Relaxed structures: GeO2

One point defect at a time was put into GeO2: O vacancy; Ge vacancy; Li interstitial. The perfect cell has 27 atoms. Its lattice was held, and the atoms relaxed.

A neutral Li interstitial in GeO2 (P3221), 27-atom cell, relaxed in PBEsol (VASP):
28
Lattice="4.9875 0 5.6914 -2.4938 4.3193 5.6914 -2.4938 -4.3193 5.6914" pbc="T T T"
Ge -1.001 -1.722 2.869
Ge -1.074 2.06 4.717
O -1.709 0.469 5.148
O 3.273 0.486 5.181
O 1.332 -1.37 6.222
O -1.307 3.031 6.186
Ge 2.305 0.046 6.592
Ge -2.625 0.137 6.613
O -1.241 -2.905 7.145
O 1.184 1.317 7.081
O -1.619 -0.231 8.013
O 3.374 -0.184 7.992
Ge -1.047 -1.814 8.523
Ge 1.332 2.288 8.532
O 0.613 -1.566 9.042
O -1.84 2.78 9.106
O 2.978 2.776 9.061
O 3.024 -2.575 9.824
O -1.907 -2.487 9.91
O 0.578 1.623 9.97
Ge 1.396 -2.225 10.478
Ge -1.084 1.938 10.472
O -1.796 0.392 10.908
O 1.276 -1.2 11.9
Ge -2.748 0.045 12.358
O 1.237 1.348 12.973
O -1.649 -0.383 13.702
Li 0.112 0.297 14.214
